Orthorhombic Hf2CSi from first principles

This crystal was derived from Zr2CSi (Pmn21; itself made from TiSi by substitution) by replacing Zr by Hf.

Structure relaxed by r2SCAN in the program VASP. Relaxed separately: PBE (VASP) and the machine-learned potential MACE-MPA-0.

Computing times, on virtual CPUs of a shared server
Method | k-points | One run
r2SCAN (VASP) | 11×5×7 | not given
r2SCAN (GPAW) | 11×5×7 | 2.8 min on 6 CPUs
PBE (VASP) | 11×5×7 | not given
SCAN (VASP) | 11×5×7 | not given
MACE-MPA-0 | n/a | under 1 s on 1 CPU
One run is the wall time to compute the 8-atom cell from scratch, at fixed geometry with those k-points, plus any analysis of its bands, orbitals and charges, which differs between methods.

A machine-learned potential finds that this structure, once disturbed, distorts and gains at least 115 meV per atom. The density of states is a broadened average over interpolated bands, and can be 20% or more from the value at the Fermi level itself. The formation energy's elemental references include diamond-cubic C.

The crystal is orthorhombic (Pmmn). Its primitive cell in POSCAR format:
Hf2CSi
1.0
3.2537 0 0
0 7.5185 0
0 0 5.1097
C Si Hf
2 2 4
Direct
0 0.1126 0.75
0.5 0.8874 0.25
0.5 0.3824 0.25
0 0.6176 0.75
0 0.0951 0.25
0.5 0.322 0.75
0.5 0.9049 0.75
0 0.678 0.25

Formation energy (eV/atom): r2SCAN gives −0.745, PBE gives −0.665, MACE-MPA-0 gives −0.665
Volume per atom (Å³): r2SCAN gives 15.62, PBE gives 15.78, MACE-MPA-0 gives 15.59
Density of states at E_F (states/eV per atom): r2SCAN gives 0.22, PBE gives 0.27

It has no band gap in r2SCAN, and the states at the Fermi level are mainly Hf d.

At 0 K, MACE-MPA-0 finds it unstable against strain.